InBiSb6Te12 (Pm)

This crystal was modelled from BiSb3Te6 (R3m; itself made from Sb2Te3 by substitution) by replacing 50% of the Bi by In in an ordered pattern.

How was it computed?
The geometry is from PBE+D3(BJ) (Quantum ESPRESSO, 50 Ry cutoff) under symmetry constraints. Values from the machine-learned potential PET-OMat-S+D3(BJ) and rev-vdW-DF2 (VASP) follow a separate relaxation.

Computing times, on virtual CPUs of a shared server
Method | k-points | One run
PBE+D3(BJ) (Quantum ESPRESSO) | 5×3×1 | 6.2 min on 8 CPUs
rev-vdW-DF2 (VASP) | 5×3×1 | not given
HSEsol (VASP) | 3×2×1 | not given
PET-OMat-S+D3(BJ) | n/a | under 1 s on 1 CPU
One run is the wall time to compute the 20-atom cell from scratch, at fixed geometry with those k-points, plus any analysis of its bands, orbitals and charges, which differs between methods.

Where are the atoms?
The crystal is monoclinic (Pm). Its primitive cell in extended XYZ format, in Å:
20
Lattice="0 0 4.2835 -7.4251 0.0055 0 2.4896 -19.8022 0" pbc="T T T"
Sb -4.944 -7.968 0
Sb -1.217 -7.929 2.142
Sb 0.012 -11.859 0
Sb -3.698 -11.864 2.142
Sb 0.017 -17.854 0
Sb -3.7 -17.801 2.142
Te 1.223 -16.142 2.142
Te -2.452 -16.091 0
Te -4.946 -13.595 0
Te -1.233 -13.571 2.142
Te -4.883 -19.75 0
Te -3.802 -0.021 2.142
Te 0.018 -6.222 0
Te -3.707 -6.268 2.142
Te -6.124 -3.576 2.142
Te -2.525 -3.686 0
Te 1.243 -9.932 2.142
Te -2.475 -9.912 0
In -4.93 -1.957 0
Bi -1.231 -1.969 2.142

What does the calculation predict?
Property | PBE+D3(BJ) | PET-OMat-S+D3(BJ) | rev-vdW-DF2
Formation energy (eV/atom) | −0.150 | −0.155 | −0.153
Volume per atom (Å³) | 31.49 | 31.78 | 32.81
Bulk modulus (GPa) | n/a | 32 | n/a

It has no band gap in PBE+D3(BJ).

What is known of its stability?
At 0 K, local-orbital PBE+D3 in the program CP2K finds no imaginary vibration at the zone centre.